Computed properties of YZnGa (P63mc)

The starting structure is a calculated one from the Alexandria database (agm003153180).

The geometry is from r2SCAN (our DFT code, 500 eV cutoff) under symmetry constraints. Values from the hybrid HSE06 (our DFT code), PBEsol (our DFT code) and the machine-learned potential PET-OMAD-S follow a separate relaxation.

Computing times, on virtual CPUs of a shared AMD EPYC server
Method | k-points | One run
r2SCAN (our DFT code) | 9×9×5 | 43 s on 1 CPU
r2SCAN (GPAW) | 9×9×5 | not given
PBEsol (our DFT code) | 9×9×5 | 25 s on 1 CPU
MS2 (GPAW) | 9×9×5 | not given
MS-B86bl (VASP) | 9×9×5 | not given
HSE06 (our DFT code) | 7×7×4 | 97 s on 2 CPUs
HSE12 (our DFT code) | 7×7×4 | 1.8 min on 2 CPUs
PET-OMAD-S | n/a | under 1 s on 1 CPU
One run is the wall time to compute the 6-atom cell from scratch, at fixed geometry with those k-points, plus any analysis of its bands, orbitals and charges, which differs between methods.

HSE06 tends to make a metal's bands too wide and its moments too large, so a GGA is often nearer to measurement. The density of states is a broadened average over interpolated bands, and can be 20% or more from the value at the Fermi level itself.

Property | r2SCAN | HSE06 | PBEsol | PET-OMAD-S
Formation energy (eV/atom) | −0.687 | −0.680 | −0.636 | −0.638
Volume per atom (Å³) | 19.95 | 20.23 | 19.36 | 19.33
Bulk modulus (GPa) | n/a | 77 | 83 | 76
Density of states at E_F (states/eV per atom) | 0.14 | 0.11 | 0.18 | n/a
Shear modulus (GPa) | n/a | 65 | 66 | 55
Debye temperature from elasticity (K) | n/a | 390 | 391 | 360
Highest phonon at Γ (cm⁻¹) | 216 | 213 | 221 | 212

It has no band gap in r2SCAN. It has none in HSE06 or HSE12 either.

At 0 K, r2SCAN finds no imaginary vibration at the zone centre.

The crystal is hexagonal (P63mc). Its primitive cell in extended XYZ format, in Å:
6
Lattice="4.3808 0 0 -2.1904 3.7939 0 0 0 7.2024" pbc="T T T"
Zn 0 2.529 1.54
Zn 2.19 1.265 5.142
Ga 0 2.529 5.639
Ga 2.19 1.265 2.037
Y 0 0 0.002
Y 0 0 3.603